Crystal record: Ag3AuCd4Sb4 (P-43m)

This crystal was derived from AuCdSb (F-43m) by replacing 75% of the Au by Ag in an ordered pattern.

How was it computed?
PBE: plane-wave DFT (VASP), gave the structure
PET-OMAD-S: machine-learned potential, relaxed for itself

Computing times, on virtual CPUs of a shared server
Method | k-points | One run
PBE (VASP) | 5×5×5 | 2.1 min on 1 CPU
PET-OMAD-S | n/a | under 1 s on 1 CPU
One run is the wall time to compute the 12-atom cell from scratch, at fixed geometry with those k-points, plus any analysis of its bands, orbitals and charges, which differs between methods.

A machine-learned potential finds that this structure, once disturbed, distorts and gains at least 5 meV per atom. The density of states is a broadened average over interpolated bands, and can be 20% or more from the value at the Fermi level itself. In a related crystal, the density of states within 0.4 eV of E_F still moved on a denser k-mesh. The k-mesh alone can make changes of about 3% in the density of states, so its trend here is hardly resolved.

Where are the atoms?
data_Ag3AuCd4Sb4
_symmetry_space_group_name_H-M 'P-43m'
_symmetry_Int_Tables_number 215
_cell_length_a 6.684
_cell_length_b 6.684
_cell_length_c 6.684
_cell_angle_alpha 90
_cell_angle_beta 90
_cell_angle_gamma 90
loop_
_atom_site_label
_atom_site_fract_x
_atom_site_fract_y
_atom_site_fract_z
Cd1 0.2506 0.2506 0.2506
Sb1 0.2492 0.2492 0.7508
Ag1 0 0 0.5
Au1 0.5 0.5 0.5

What is known of its stability?
At 0 K, PET-OMAD-S finds no imaginary vibration at the zone centre.

What does the calculation predict?
Method | Formation energy (eV/atom) | Volume per atom (Å³) | Bulk modulus (GPa) | Density of states within 0.4 eV of E_F (states/eV per atom)
PBE | −0.024 | 24.89 | n/a | 0.35
PET-OMAD-S | −0.013 | 23.44 | 69 | n/a

It has no band gap in PBE.